Computed properties of LiCuF2 (P63/mmc)

LiCuF2 was built from LiAgF2 (Cm; itself made from LiF by substitution) by relaxing it anew from a structure of space group P63/mmc, then replacing Ag by Cu.

Method
PBEsol: plane-wave DFT (VASP), gave the structure
PET-MAD-S 1.6: machine-learned potential, relaxed for itself

Computing times, on virtual CPUs of a shared server
Method | k-points | One run
PBEsol (VASP) | 16×16×4 | 1.8 min on 1 CPU
PET-MAD-S 1.6 | n/a | under 1 s on 1 CPU
One run is the wall time to compute the 8-atom cell from scratch, at fixed geometry with those k-points, plus any analysis of its bands, orbitals and charges, which differs between methods.

A machine-learned potential finds that this structure, once disturbed, distorts and gains at least 165 meV per atom.

Structure
The crystal is hexagonal (P63/mmc). Its primitive cell in extended XYZ format, in Å:
8
Lattice="2.7986 0 0 -1.3993 2.4237 0 0 0 10.8807" pbc="T T T"
Li 0 0 5.44
Li 0 0 0
F 1.399 0.808 6.571
F 0 1.616 1.131
F 0 1.616 4.309
F 1.399 0.808 9.75
Cu 0 1.616 8.161
Cu 1.399 0.808 2.72

Li has 6 F at 1.97 Å; Cu has 6 F at 2.27 Å.

Properties
Band gap (eV): PBEsol gives 0.60
Formation energy (eV/atom): PBEsol gives −1.871, PET-MAD-S 1.6 gives −2.096
Volume per atom (Å³): PBEsol gives 9.23, PET-MAD-S 1.6 gives 9.43
Harmonic-mean electron mass (m_e): PBEsol gives 0.866

In PBEsol the gap is indirect; the valence edge is mainly Cu d.

Stability
At 0 K, PET-MAD-S 1.6 finds it unstable against strain.